Relaxed structures: MgCo2S4

One point defect at a time was put into MgCo2S4: Co vacancy; Co interstitial; Cu interstitial. The perfect cell has 28 atoms. Its lattice was held, and the atoms relaxed.

A neutral Co vacancy in MgCo2S4 (Fd-3m), 28-atom cell, relaxed in PBEsol (VASP):
{"group": "P2/m", "cell": {"a": 6.834, "b": 6.834, "c": 9.665, "beta": 90.0}, "sites": [["Co", "1a", 0, 0, 0], ["Co", "1f", 0, 0.5, 0.5], ["Co", "1h", 0.5, 0.5, 0.5], ["Co", "4o", 0.2517, 0.2484, 0.7501], ["Mg", "2m", 0.249, 0, 0.3825], ["Mg", "2n", 0.2435, 0.5, 0.1208], ["S", "2m", 0.0364, 0, 0.7692], ["S", "2m", 0.4535, 0, 0.7377], ["S", "2n", 0.0372, 0.5, 0.7291], ["S", "2n", 0.4642, 0.5, 0.7318], ["S", "4o", 0.2364, 0.2202, 0.9757], ["S", "4o", 0.2474, 0.2914, 0.5185]]}

A neutral Co interstitial in MgCo2S4 (Fd-3m), 28-atom cell, spin-polarized, relaxed in PBEsol (VASP):
29
Lattice="-4.8327 0 4.8327 -4.8327 0 -4.8327 0 -9.6653 0" pbc="T T T"
Mg -4.815 -0.054 -4.803
S -5.84 -3.867 -3.779
Co -3.613 -3.708 -3.569
S -3.803 -5.932 -3.414
S -3.479 -1.463 -3.41
Mg -2.384 -7.318 -2.021
S -6.258 -6.285 -1.396
S -1.432 -1.401 -1.356
Co -6.095 -8.54 -1.296
S -3.43 -3.488 -1.337
Co -1.187 -3.64 -1.176
Co -3.677 -1.279 -1.178
S -3.913 -8.77 -1.04
S -8.599 -3.862 -0.982
S -5.927 -1.114 -1.003
Mg -4.917 -4.839 -0.018
Co -7.366 -7.203 0.284
S -5.953 -8.63 1.067
Co -3.693 -8.472 1.145
S -3.878 -1.052 1.058
S -3.433 -6.268 1.178
Co -1.19 -6.098 1.165
Co -6.107 -1.228 1.236
S -1.444 -8.328 1.312
S -6.231 -3.461 1.437
Mg -2.462 -2.476 2.389
S -3.51 -8.284 3.421
Co -3.627 -6.048 3.377
S -5.738 -5.831 3.811

A neutral Cu interstitial in MgCo2S4 (Fd-3m), 28-atom cell, spin-polarized, relaxed in PBEsol (VASP):
29
Lattice="-4.8327 0 4.8327 -4.8327 0 -4.8327 0 -9.6653 0" pbc="T T T"
Co -6.04 -5.971 -3.617
S -3.548 -1.363 -3.499
S -6.205 -8.161 -3.343
Mg -7.216 -2.409 -2.421
S -6.235 -6.2 -1.365
S -3.415 -3.415 -1.448
Co -3.518 -1.175 -1.258
Co -5.814 -8.384 -1.225
S -5.741 -1.002 -1.127
S -3.599 -8.61 -1.027
S -1.035 -5.81 -1.019
Cu -7.58 -9.565 -0.134
Mg -4.788 -4.813 -0.05
Mg -0.406 -0.016 0.046
S -5.765 -8.58 0.998
S -8.645 -5.82 1.017
S -1.009 -3.749 0.974
S -3.721 -1.009 0.985
Co -5.949 -1.203 1.14
Co -3.561 -8.43 1.208
Co -8.443 -3.598 1.152
S -6.207 -3.437 1.315
S -3.433 -6.184 1.391
Mg -7.174 -7.18 2.353
S -6.169 -1.441 3.31
S -3.865 -8.228 3.417
Co -3.645 -6.018 3.627
Co -6.018 -3.618 3.565
S -3.786 -3.797 3.767
